Relaxed structures: LiAg3

The amount of Zn in strained LiAg3 was varied, by putting it in place of one Li atom in cells of 24 and 16 atoms. In each cell the atoms and the lattice normal to the strained plane relaxed.

Zn substituting for Li in LiAg3 (P63/mmc), under +3% of biaxial strain in the (0001) plane, 16.7% Zn, relaxed in PBEsol:
{"group": "R32", "cell": {"a": 10.049, "c": 13.629}, "sites": [["Ag", "9d", 0, 0.5012, 0], ["Ag", "9e", 0, 0.1652, 0.5], ["Ag", "18f", 0.0003, 0.1644, 0.1661], ["Ag", "18f", 0.0004, 0.5021, 0.6659], ["Li", "6c", 0, 0, 0.3344], ["Li", "9e", 0, 0.6683, 0.5], ["Zn", "3a", 0, 0, 0]]}

Zn substituting for Li in LiAg3 (P63/mmc), under +3% of biaxial strain in the (0001) plane, 25% Zn, relaxed in PBEsol:
{"group": "P-6m2", "cell": {"a": 5.802, "c": 9.058}, "sites": [["Ag", "3j", 0.1692, 0.3383, 0], ["Ag", "3k", 0.1677, 0.3353, 0.5], ["Ag", "6n", 0.3381, 0.1691, 0.2487], ["Li", "1f", "2/3", "1/3", 0.5], ["Li", "2h", "1/3", "2/3", 0.2536], ["Zn", "1e", "2/3", "1/3", 0]]}
